Relaxed structures: Pd8Zn2Se

In Pd8Zn2Se, one Se atom in 4 was replaced by P or Br. All runs used one cell of 44 atoms, in which the atoms and the lattice relaxed.

Pd8Zn2Se (P4/mmm), relaxed in r2SCAN:
{"group": "P4/mmm", "cell": {"a": 3.914, "c": 10.951}, "sites": [["Pd", "2e", 0, 0.5, 0.5], ["Pd", "2g", 0, 0, 0.3232], ["Pd", "4i", 0, 0.5, 0.1485], ["Se", "1a", 0, 0, 0], ["Zn", "2h", 0.5, 0.5, 0.3265]]}

Pd8Zn2Se (P4/mmm), relaxed in PBEsol:
{"group": "P4/mmm", "cell": {"a": 3.882, "c": 10.862}, "sites": [["Pd", "2e", 0, 0.5, 0.5], ["Pd", "2g", 0, 0, 0.3231], ["Pd", "4i", 0, 0.5, 0.1471], ["Se", "1a", 0, 0, 0], ["Zn", "2h", 0.5, 0.5, 0.3259]]}

Pd8Zn2Se (P4/mmm), relaxed in HSE06:
{"group": "P4/mmm", "cell": {"a": 3.923, "c": 10.909}, "sites": [["Pd", "2e", 0, 0.5, 0.5], ["Pd", "2g", 0, 0, 0.3193], ["Pd", "4i", 0, 0.5, 0.1428], ["Se", "1a", 0, 0, 0], ["Zn", "2h", 0.5, 0.5, 0.3256]]}

Pd8Zn2Se (P4/mmm), relaxed in HSEsol:
{"group": "P4/mmm", "cell": {"a": 3.878, "c": 10.791}, "sites": [["Pd", "2e", 0, 0.5, 0.5], ["Pd", "2g", 0, 0, 0.3197], ["Pd", "4i", 0, 0.5, 0.143], ["Se", "1a", 0, 0, 0], ["Zn", "2h", 0.5, 0.5, 0.3255]]}

P substituting for Se in Pd8Zn2Se (P4/mmm), 1 in 4, relaxed in r2SCAN:
{"group": "I4/mmm", "cell": {"a": 7.82, "c": 21.731}, "sites": [["P", "2a", 0, 0, 0], ["Pd", "4e", 0, 0, 0.16], ["Pd", "4e", 0, 0, 0.3384], ["Pd", "8g", 0, 0.5, 0.1606], ["Pd", "16n", 0, 0.2448, 0.0691], ["Pd", "16n", 0, 0.2502, 0.2502], ["Pd", "16n", 0, 0.2508, 0.4258], ["Se", "2b", 0, 0, 0.5], ["Se", "4c", 0, 0.5, 0], ["Zn", "16m", 0.2479, 0.2479, 0.162]]}

P substituting for Se in Pd8Zn2Se (P4/mmm), 1 in 4, relaxed in PBEsol:
{"group": "I4/mmm", "cell": {"a": 7.761, "c": 21.552}, "sites": [["P", "2a", 0, 0, 0], ["Pd", "4e", 0, 0, 0.1602], ["Pd", "4e", 0, 0, 0.3384], ["Pd", "8g", 0, 0.5, 0.1606], ["Pd", "16n", 0, 0.2452, 0.0688], ["Pd", "16n", 0, 0.2502, 0.2502], ["Pd", "16n", 0, 0.2506, 0.4265], ["Se", "2b", 0, 0, 0.5], ["Se", "4c", 0, 0.5, 0], ["Zn", "16m", 0.2481, 0.2481, 0.1618]]}

P substituting for Se in Pd8Zn2Se (P4/mmm), 1 in 4, relaxed in HSE06:
{"group": "I4/mmm", "cell": {"a": 7.825, "c": 21.74}, "sites": [["P", "2a", 0, 0, 0], ["Pd", "4e", 0, 0, 0.1587], ["Pd", "4e", 0, 0, 0.3403], ["Pd", "8g", 0, 0.5, 0.1589], ["Pd", "16n", 0, 0.2449, 0.0673], ["Pd", "16n", 0, 0.2502, 0.2502], ["Pd", "16n", 0, 0.2508, 0.4286], ["Se", "2b", 0, 0, 0.5], ["Se", "4c", 0, 0.5, 0], ["Zn", "16m", 0.2485, 0.2485, 0.1617]]}

P substituting for Se in Pd8Zn2Se (P4/mmm), 1 in 4, relaxed in HSEsol:
{"group": "I4/mmm", "cell": {"a": 7.739, "c": 21.493}, "sites": [["P", "2a", 0, 0, 0], ["Pd", "4e", 0, 0, 0.159], ["Pd", "4e", 0, 0, 0.34], ["Pd", "8g", 0, 0.5, 0.1592], ["Pd", "16n", 0, 0.2453, 0.0676], ["Pd", "16n", 0, 0.2503, 0.2502], ["Pd", "16n", 0, 0.2507, 0.4285], ["Se", "2b", 0, 0, 0.5], ["Se", "4c", 0, 0.5, 0], ["Zn", "16m", 0.2484, 0.2484, 0.1617]]}

Br substituting for Se in Pd8Zn2Se (P4/mmm), 1 in 4, relaxed in r2SCAN:
{"group": "I4/mmm", "cell": {"a": 7.797, "c": 22.25}, "sites": [["Br", "2a", 0, 0, 0], ["Pd", "4e", 0, 0, 0.1633], ["Pd", "4e", 0, 0, 0.3386], ["Pd", "8g", 0, 0.5, 0.1626], ["Pd", "16n", 0, 0.2497, 0.4257], ["Pd", "16n", 0, 0.2501, 0.2498], ["Pd", "16n", 0, 0.2528, 0.0787], ["Se", "2b", 0, 0, 0.5], ["Se", "4c", 0, 0.5, 0], ["Zn", "16m", 0.2482, 0.2482, 0.3357]]}

Br substituting for Se in Pd8Zn2Se (P4/mmm), 1 in 4, relaxed in PBEsol:
{"group": "I4/mmm", "cell": {"a": 7.73, "c": 22.066}, "sites": [["Br", "2a", 0, 0, 0], ["Pd", "4e", 0, 0, 0.1629], ["Pd", "4e", 0, 0, 0.3386], ["Pd", "8g", 0, 0.5, 0.1623], ["Pd", "16n", 0, 0.2497, 0.4262], ["Pd", "16n", 0, 0.2501, 0.2498], ["Pd", "16n", 0, 0.2524, 0.0774], ["Se", "2b", 0, 0, 0.5], ["Se", "4c", 0, 0.5, 0], ["Zn", "16m", 0.2485, 0.2485, 0.336]]}

Br substituting for Se in Pd8Zn2Se (P4/mmm), 1 in 4, relaxed in HSE06:
{"group": "I4/mmm", "cell": {"a": 7.862, "c": 21.873}, "sites": [["Br", "2a", 0, 0, 0], ["Pd", "4e", 0, 0, 0.1611], ["Pd", "4e", 0, 0, 0.3403], ["Pd", "8g", 0, 0.5, 0.1605], ["Pd", "16n", 0, 0.2496, 0.4287], ["Pd", "16n", 0, 0.2501, 0.2497], ["Pd", "16n", 0, 0.2532, 0.0749], ["Se", "2b", 0, 0, 0.5], ["Se", "4c", 0, 0.5, 0], ["Zn", "16m", 0.2483, 0.2483, 0.3364]]}

Br substituting for Se in Pd8Zn2Se (P4/mmm), 1 in 4, relaxed in HSEsol:
{"group": "I4/mmm", "cell": {"a": 7.766, "c": 21.647}, "sites": [["Br", "2a", 0, 0, 0], ["Pd", "4e", 0, 0, 0.1611], ["Pd", "4e", 0, 0, 0.3401], ["Pd", "8g", 0, 0.5, 0.1606], ["Pd", "16n", 0, 0.2497, 0.4286], ["Pd", "16n", 0, 0.2501, 0.2497], ["Pd", "16n", 0, 0.2527, 0.0747], ["Se", "2b", 0, 0, 0.5], ["Se", "4c", 0, 0.5, 0], ["Zn", "16m", 0.2484, 0.2484, 0.3365]]}
